Crystal record: Al2Se5 (I4/m)

This crystal was derived from Ga2Se5 (I4/m) by replacing Ga by Al.

Method
r2SCAN: meta-GGA DFT (our DFT code), gave the structure
HSE06: hybrid DFT (VASP), relaxed for itself
PBEsol: plane-wave DFT (our DFT code), relaxed for itself
SevenNet-0: machine-learned potential, relaxed for itself

Computing times, on virtual CPUs of a shared AMD EPYC server
Method | k-points | One run
r2SCAN (our DFT code) | 6×6×6 | 37 s on 1 CPU
PBEsol (our DFT code) | 6×6×6 | 24 s on 1 CPU
SCAN+rVV10 (VASP) | 6×6×6 | not given
DD-r2SCANH (our DFT code) | 3×3×3 | 46 s on 1 CPU
HSE06 (VASP) | 3×3×3 | not given
SevenNet-0 | n/a | under 1 s on 1 CPU
One run is the wall time to compute the 7-atom cell from scratch, at fixed geometry with those k-points, plus any analysis of its bands, orbitals and charges, which differs between methods. One run of DD-r2SCANH (our DFT code) leaves out the run for its permittivity. Semilocal runs correct the energies, forces and stresses of HSE06 (VASP) for a coarse k-mesh, and a single run's time leaves them out.

The HSE06 k-mesh is coarse, which can put its gap about 0.05 eV off.

Properties
Property | r2SCAN | HSE06 | PBEsol | SevenNet-0
Band gap (eV) | 1.91 | 2.43 | 1.67 | n/a
Formation energy (eV/atom) | −0.665 | −0.648 | −0.561 | −0.555
Volume per atom (Å³) | 25.25 | 25.13 | 23.65 | 26.39
Mean static permittivity | 23.0 | n/a | 19.9 | n/a
Bulk modulus (GPa) | n/a | n/a | 27 | 16
Harmonic-mean electron mass (m_e) | 0.656 | 0.558 | 0.566 | n/a
Harmonic-mean hole mass (m_e) | n/a | 0.68 | n/a | n/a
Mean electronic permittivity | 8.18 | n/a | 10.21 | n/a
Shear modulus (GPa) | n/a | n/a | 24 | 14
Debye temperature from elasticity (K) | n/a | n/a | 263 | 202

In r2SCAN the gap is indirect; the valence edge is mainly Se p; the conduction edge is mainly Se p and Al p.

Stability
At 0 K, r2SCAN finds no imaginary vibration at the zone centre.

Structure
{"space_group": "I4/m (No. 87)", "abc_angstrom": [7.43, 7.43, 6.403], "angles": [90, 90, 90], "sites": [["Al", "4d", 0, 0.5, 0.25], ["Se", "2a", 0, 0, 0], ["Se", "8h", 0.1644, 0.3203, 0]]}

Al has 4 Se at 2.42 Å.